Relaxed structures: Pt4AlGa3Ge4

A uniaxial stress strained Pt4AlGa3Ge4 along [001]. Positive strain is tensile. The atoms and the rest of the lattice relaxed, so that the only stress is the imposed one.

Pt4AlGa3Ge4 (P-43m), relaxed in vdW-DF2 (VASP):
{"group": "P-43m", "cell": {"a": 6.265}, "sites": [["Al", "1a", 0, 0, 0], ["Ga", "3c", 0, 0.5, 0.5], ["Ge", "1b", 0.5, 0.5, 0.5], ["Ge", "3d", 0, 0, 0.5], ["Pt", "4e", 0.2423, 0.2423, 0.7577]]}

Pt4AlGa3Ge4 (P-43m), -2% uniaxial strain along [001], relaxed in r2SCAN (our DFT code):
{"group": "P-42m", "cell": {"a": 6.009, "c": 5.838}, "sites": [["Al", "1a", 0, 0, 0], ["Ga", "1d", 0.5, 0.5, 0], ["Ga", "2f", 0, 0.5, 0.5], ["Ge", "1b", 0.5, 0.5, 0.5], ["Ge", "1c", 0, 0, 0.5], ["Ge", "2e", 0, 0.5, 0], ["Pt", "4n", 0.2466, 0.2466, 0.7534]]}

Pt4AlGa3Ge4 (P-43m), -2% uniaxial strain along [001], relaxed in PBEsol (our DFT code):
{"group": "P-42m", "cell": {"a": 5.996, "c": 5.827}, "sites": [["Al", "1a", 0, 0, 0], ["Ga", "1d", 0.5, 0.5, 0], ["Ga", "2f", 0, 0.5, 0.5], ["Ge", "1b", 0.5, 0.5, 0.5], ["Ge", "1c", 0, 0, 0.5], ["Ge", "2e", 0, 0.5, 0], ["Pt", "4n", 0.2469, 0.2469, 0.7531]]}

Pt4AlGa3Ge4 (P-43m), -2% uniaxial strain along [001], relaxed in HSE06 (our DFT code):
{"group": "P-42m", "cell": {"a": 6.006, "c": 5.836}, "sites": [["Al", "1a", 0, 0, 0], ["Ga", "1d", 0.5, 0.5, 0], ["Ga", "2f", 0, 0.5, 0.5], ["Ge", "1b", 0.5, 0.5, 0.5], ["Ge", "1c", 0, 0, 0.5], ["Ge", "2e", 0, 0.5, 0], ["Pt", "4n", 0.2465, 0.2465, 0.7536]]}

Pt4AlGa3Ge4 (P-43m), -1% uniaxial strain along [001], relaxed in r2SCAN (our DFT code):
{"group": "P-42m", "cell": {"a": 5.983, "c": 5.898}, "sites": [["Al", "1a", 0, 0, 0], ["Ga", "1d", 0.5, 0.5, 0], ["Ga", "2f", 0, 0.5, 0.5], ["Ge", "1b", 0.5, 0.5, 0.5], ["Ge", "1c", 0, 0, 0.5], ["Ge", "2e", 0, 0.5, 0], ["Pt", "4n", 0.2466, 0.2466, 0.7534]]}

Pt4AlGa3Ge4 (P-43m), -1% uniaxial strain along [001], relaxed in PBEsol (our DFT code):
{"group": "P-42m", "cell": {"a": 5.971, "c": 5.887}, "sites": [["Al", "1a", 0, 0, 0], ["Ga", "1d", 0.5, 0.5, 0], ["Ga", "2f", 0, 0.5, 0.5], ["Ge", "1b", 0.5, 0.5, 0.5], ["Ge", "1c", 0, 0, 0.5], ["Ge", "2e", 0, 0.5, 0], ["Pt", "4n", 0.2469, 0.2469, 0.7531]]}

Pt4AlGa3Ge4 (P-43m), -1% uniaxial strain along [001], relaxed in HSE06 (our DFT code):
{"group": "P-42m", "cell": {"a": 5.981, "c": 5.896}, "sites": [["Al", "1a", 0, 0, 0], ["Ga", "1d", 0.5, 0.5, 0], ["Ga", "2f", 0, 0.5, 0.5], ["Ge", "1b", 0.5, 0.5, 0.5], ["Ge", "1c", 0, 0, 0.5], ["Ge", "2e", 0, 0.5, 0], ["Pt", "4n", 0.2465, 0.2465, 0.7535]]}

Pt4AlGa3Ge4 (P-43m), +1% uniaxial strain along [001], relaxed in r2SCAN (our DFT code):
{"group": "P-42m", "cell": {"a": 5.931, "c": 6.017}, "sites": [["Al", "1a", 0, 0, 0], ["Ga", "1d", 0.5, 0.5, 0], ["Ga", "2f", 0, 0.5, 0.5], ["Ge", "1b", 0.5, 0.5, 0.5], ["Ge", "1c", 0, 0, 0.5], ["Ge", "2e", 0, 0.5, 0], ["Pt", "4n", 0.2466, 0.2466, 0.7534]]}

Pt4AlGa3Ge4 (P-43m), +1% uniaxial strain along [001], relaxed in PBEsol (our DFT code):
{"group": "P-42m", "cell": {"a": 5.921, "c": 6.006}, "sites": [["Al", "1a", 0, 0, 0], ["Ga", "1d", 0.5, 0.5, 0], ["Ga", "2f", 0, 0.5, 0.5], ["Ge", "1b", 0.5, 0.5, 0.5], ["Ge", "1c", 0, 0, 0.5], ["Ge", "2e", 0, 0.5, 0], ["Pt", "4n", 0.2469, 0.2469, 0.7531]]}

Pt4AlGa3Ge4 (P-43m), +1% uniaxial strain along [001], relaxed in HSE06 (our DFT code):
{"group": "P-42m", "cell": {"a": 5.929, "c": 6.015}, "sites": [["Al", "1a", 0, 0, 0], ["Ga", "1d", 0.5, 0.5, 0], ["Ga", "2f", 0, 0.5, 0.5], ["Ge", "1b", 0.5, 0.5, 0.5], ["Ge", "1c", 0, 0, 0.5], ["Ge", "2e", 0, 0.5, 0], ["Pt", "4n", 0.2465, 0.2465, 0.7535]]}

Pt4AlGa3Ge4 (P-43m), +2% uniaxial strain along [001], relaxed in r2SCAN (our DFT code):
{"group": "P-42m", "cell": {"a": 5.904, "c": 6.076}, "sites": [["Al", "1a", 0, 0, 0], ["Ga", "1d", 0.5, 0.5, 0], ["Ga", "2f", 0, 0.5, 0.5], ["Ge", "1b", 0.5, 0.5, 0.5], ["Ge", "1c", 0, 0, 0.5], ["Ge", "2e", 0, 0.5, 0], ["Pt", "4n", 0.2466, 0.2466, 0.7535]]}

Pt4AlGa3Ge4 (P-43m), +2% uniaxial strain along [001], relaxed in PBEsol (our DFT code):
{"group": "P-42m", "cell": {"a": 5.895, "c": 6.065}, "sites": [["Al", "1a", 0, 0, 0], ["Ga", "1d", 0.5, 0.5, 0], ["Ga", "2f", 0, 0.5, 0.5], ["Ge", "1b", 0.5, 0.5, 0.5], ["Ge", "1c", 0, 0, 0.5], ["Ge", "2e", 0, 0.5, 0], ["Pt", "4n", 0.2469, 0.2469, 0.7532]]}

Pt4AlGa3Ge4 (P-43m), +2% uniaxial strain along [001], relaxed in vdW-DF2 (VASP):
{"group": "P-42m", "cell": {"a": 6.215, "c": 6.391}, "sites": [["Al", "1a", 0, 0, 0], ["Ga", "1d", 0.5, 0.5, 0], ["Ga", "2f", 0, 0.5, 0.5], ["Ge", "1b", 0.5, 0.5, 0.5], ["Ge", "1c", 0, 0, 0.5], ["Ge", "2e", 0, 0.5, 0], ["Pt", "4n", 0.2422, 0.2422, 0.7579]]}

Pt4AlGa3Ge4 (P-43m), +2% uniaxial strain along [001], relaxed in HSE06 (our DFT code):
{"group": "P-42m", "cell": {"a": 5.903, "c": 6.074}, "sites": [["Al", "1a", 0, 0, 0], ["Ga", "1d", 0.5, 0.5, 0], ["Ga", "2f", 0, 0.5, 0.5], ["Ge", "1b", 0.5, 0.5, 0.5], ["Ge", "1c", 0, 0, 0.5], ["Ge", "2e", 0, 0.5, 0], ["Pt", "4n", 0.2464, 0.2464, 0.7535]]}

Pt4AlGa3Ge4 (P-43m), +2% uniaxial strain along [001], other dimensions held, relaxed in r2SCAN (our DFT code):
{"group": "P-42m", "cell": {"a": 5.957, "c": 6.076}, "sites": [["Al", "1a", 0, 0, 0], ["Ga", "1d", 0.5, 0.5, 0], ["Ga", "2f", 0, 0.5, 0.5], ["Ge", "1b", 0.5, 0.5, 0.5], ["Ge", "1c", 0, 0, 0.5], ["Ge", "2e", 0, 0.5, 0], ["Pt", "4n", 0.2464, 0.2464, 0.7536]]}

Pt4AlGa3Ge4 (P-43m), +2% uniaxial strain along [001], other dimensions held, relaxed in PBEsol (our DFT code):
{"group": "P-42m", "cell": {"a": 5.946, "c": 6.065}, "sites": [["Al", "1a", 0, 0, 0], ["Ga", "1d", 0.5, 0.5, 0], ["Ga", "2f", 0, 0.5, 0.5], ["Ge", "1b", 0.5, 0.5, 0.5], ["Ge", "1c", 0, 0, 0.5], ["Ge", "2e", 0, 0.5, 0], ["Pt", "4n", 0.2467, 0.2467, 0.7533]]}

Pt4AlGa3Ge4 (P-43m), +2% uniaxial strain along [001], other dimensions held, relaxed in HSE06 (our DFT code):
{"group": "P-42m", "cell": {"a": 5.955, "c": 6.074}, "sites": [["Al", "1a", 0, 0, 0], ["Ga", "1d", 0.5, 0.5, 0], ["Ga", "2f", 0, 0.5, 0.5], ["Ge", "1b", 0.5, 0.5, 0.5], ["Ge", "1c", 0, 0, 0.5], ["Ge", "2e", 0, 0.5, 0], ["Pt", "4n", 0.2463, 0.2463, 0.7537]]}
